Relaxed structures: Al2O3

The amount of Ge in Al2O3 was varied, by putting it in place of one Al atom (site 1 of 3) in cells of 40 and 10 atoms. In each cell the atoms and the lattice relaxed.

Ge substituting for Al (site 1 of 3) in Al2O3 (R-3), 6.25% Ge, spin-polarized, relaxed in PBEsol (VASP):
{"group": "R-3", "cell": {"a": 9.717, "c": 13.523}, "sites": [["Al", "3b", 0, 0, 0.5], ["Al", "6c", 0, 0, 0.3072], ["Al", "9d", 0, 0.5, 0.5], ["Al", "9e", 0, 0.5, 0], ["Al", "18f", 0.0045, 0.5017, 0.3071], ["Ge", "3a", 0, 0, 0], ["O", "18f", 0.0055, 0.6548, 0.4072], ["O", "18f", 0.0078, 0.1558, 0.4082], ["O", "18f", 0.0099, 0.1814, 0.7411], ["O", "18f", 0.0144, 0.827, 0.922]]}

Ge substituting for Al (site 1 of 3) in Al2O3 (R-3), 25% Ge, spin-polarized, relaxed in PBEsol (VASP):
{"group": "R-3", "cell": {"a": 4.987, "c": 13.715}, "sites": [["Al", "3b", 0, 0, 0.5], ["Al", "6c", 0, 0, 0.3084], ["Ge", "3a", 0, 0, 0], ["O", "18f", 0.0144, 0.7117, 0.4097]]}
